Crystal record: Ni4VSi3 (Cmm2)

Ni4VSi3 was modelled from Ni4GeSi3 (Cmm2; itself made from NiSi by substitution) by replacing Ge by V.

How was it computed?
Our DFT code relaxed the cell in PBEsol, with our DFT code's soft PAW datasets, plane waves to 420 eV, Gaussian smearing of 0.1 eV. A copy was also relaxed with the hybrid HSE06 (our DFT code), the machine-learned potential MACE-MPA-0 and OFR2 (VASP).

Computing times, on virtual CPUs of a shared AMD EPYC server
Method | k-points | One run
PBEsol (our DFT code) | 9×9×8 | 61 s on 1 CPU
OFR2 (VASP) | 9×9×8 | not given
r2SCAN (our DFT code) | 9×9×8 | 59 s on 1 CPU
HSE06 (our DFT code) | 7×7×7 | 73 s on 4 CPUs
RPA@r2SCAN (VASP) | n/a | not given
MACE-MPA-0 | n/a | under 1 s on 1 CPU
One run is the wall time to compute the 8-atom cell from scratch, at fixed geometry with those k-points, plus any analysis of its bands, orbitals and charges, which differs between methods. The RPA's time for a cell covers about twenty starts of its program, on the primitive cell and several k-meshes, which count as one run.

The cell's proportions changed by 45% as it relaxed. The properties listed below are for a state with no moment on Ni. HSE06 tends to make a metal's bands too wide and its moments too large, so a GGA is often nearer to measurement. OFR2 is an orbital-free form of r2SCAN, made for metals, which takes the density's Laplacian in place of the kinetic energy density. The density of states is a broadened average over interpolated bands, and can be 20% or more from the value at the Fermi level itself.

Where are the atoms?
{"space_group": "Cmm2 (No. 35)", "abc_angstrom": [5.036, 7.309, 4.886], "angles": [90, 90, 90], "sites": [["Si", "4c", 0.25, 0.25, 0.1553], ["Si", "2b", 0, 0.5, 0.8031], ["Ni", "2a", 0, 0, 0.3913], ["Ni", "4c", 0.25, 0.25, 0.6387], ["Ni", "2b", 0, 0.5, 0.321], ["V", "2a", 0, 0, 0.8966]]}

What does the calculation predict?
Property | PBEsol | HSE06 | MACE-MPA-0 | OFR2
Formation energy (eV/atom) | −0.414 | −0.329 | −0.373 | −0.322
Volume per atom (Å³) | 11.24 | 11.25 | 11.44 | 11.24
Density of states at E_F (states/eV per atom) | 0.73 | 0.37 | n/a | 0.70
Highest phonon at Γ (cm⁻¹) | 412 | n/a | 334 | n/a

It has no band gap in PBEsol, and the states at the Fermi level are mainly Ni d and V d. It has none in HSE06 either.

What is known of its stability?
At 0 K, PBEsol finds it unstable against strain. The RPA's numerical error is about 5 meV per atom in a crystal with a clear gap and 15 in one without, or at times three times that, so it doesn't resolve smaller differences. Its formation energies count from magnetic elements whose own energies can be 0.1 to 0.2 eV per atom off. In RPA@r2SCAN (VASP), at the PBEsol geometry and so with some strain energy, this crystal's formation energy from the elements is −0.250 eV/atom.